Relaxed structures: AgTlTe

In AgTlTe, every Te atom was replaced by S or Se. Each began in the structure of AgTlTe, and the atoms and the lattice relaxed within its symmetry.

AgTlS (Pnma), relaxed in r2SCAN:
{"group": "Pnma", "cell": {"a": 9.233, "b": 4.399, "c": 7.183}, "sites": [["Ag", "4c", 0.2351, 0.75, 0.4278], ["S", "4c", 0.1947, 0.25, 0.5895], ["Tl", "4c", 0.001, 0.25, 0.228]]}

AgTlSe (Pnma), relaxed in r2SCAN:
{"group": "Pnma", "cell": {"a": 8.427, "b": 4.669, "c": 7.555}, "sites": [["Ag", "4c", 0.1738, 0.75, 0.4159], ["Se", "4c", 0.1808, 0.25, 0.6019], ["Tl", "4c", 0.0038, 0.25, 0.1812]]}

AgTlSe (Pnma), held on the lattice of AgTlTe, relaxed in r2SCAN:
{"group": "Pnma", "cell": {"a": 8.794, "b": 4.912, "c": 7.922}, "sites": [["Ag", "4c", 0.2499, 0.75, 0.4271], ["Se", "4c", 0.25, 0.25, 0.5858], ["Tl", "4c", 0, 0.75, 0.75]]}

AgTlSe (Pnma), held on the lattice of AgTlTe, relaxed in PBEsol:
{"group": "Pnma", "cell": {"a": 8.577, "b": 4.832, "c": 7.768}, "sites": [["Ag", "4c", 0.2497, 0.75, 0.4295], ["Se", "4c", 0.2499, 0.75, 0.0871], ["Tl", "4c", 0, 0.75, 0.7504]]}
